Relaxed structures: NbN

The amount of Ti in NbN was varied, by putting it in place of one Nb atom in cells of 36, 16 and 8 atoms. In each cell the atoms and the lattice relaxed.

Ti substituting for Nb in NbN (P63/mmc), 5.56% Ti, relaxed in PBE (Quantum ESPRESSO):
{"group": "R3m", "cell": {"a": 8.944, "c": 16.639}, "sites": [["N", "9b", 0.2211, 0.1105, 0.2781], ["N", "9b", 0.2211, 0.1106, 0.4442], ["N", "9b", 0.2219, 0.111, 0.611], ["N", "9b", 0.2221, 0.111, 0.1112], ["N", "9b", 0.2221, 0.111, 0.7778], ["N", "9b", 0.2222, 0.4444, 0.6111], ["Nb", "3a", 0, 0, 0.0279], ["Nb", "3a", 0, 0, 0.6944], ["Nb", "9b", 0.1106, 0.5553, 0.528], ["Nb", "9b", 0.1109, 0.2218, 0.5271], ["Nb", "9b", 0.111, 0.222, 0.1949], ["Nb", "18c", 0.001, 0.3342, 0.0278], ["Ti", "3a", 0, 0, 0.3611]]}

Ti substituting for Nb in NbN (P63/mmc), 12.5% Ti, relaxed in PBE (Quantum ESPRESSO):
{"group": "P-6m2", "cell": {"a": 5.959, "c": 5.512}, "sites": [["N", "2g", 0, 0, 0.2494], ["N", "6n", 0.0025, 0.5013, 0.2509], ["Nb", "1e", "2/3", "1/3", 0], ["Nb", "3j", 0.1673, 0.3346, 0], ["Nb", "3k", 0.3332, 0.1666, 0.5], ["Ti", "1d", "1/3", "2/3", 0.5]]}

Ti substituting for Nb in NbN (P63/mmc), 25% Ti, relaxed in PBE (Quantum ESPRESSO):
8
Lattice="2.9739 0 0 -1.487 2.5755 0 0 0 10.9254" pbc="T T T"
N 0 0 0.025
Nb 0 1.717 1.432
N 0 0 2.781
Ti 1.487 0.859 4.097
N 0 0 5.413
Nb 0 1.717 6.762
N 0 0 8.169
Nb 1.487 0.859 9.56
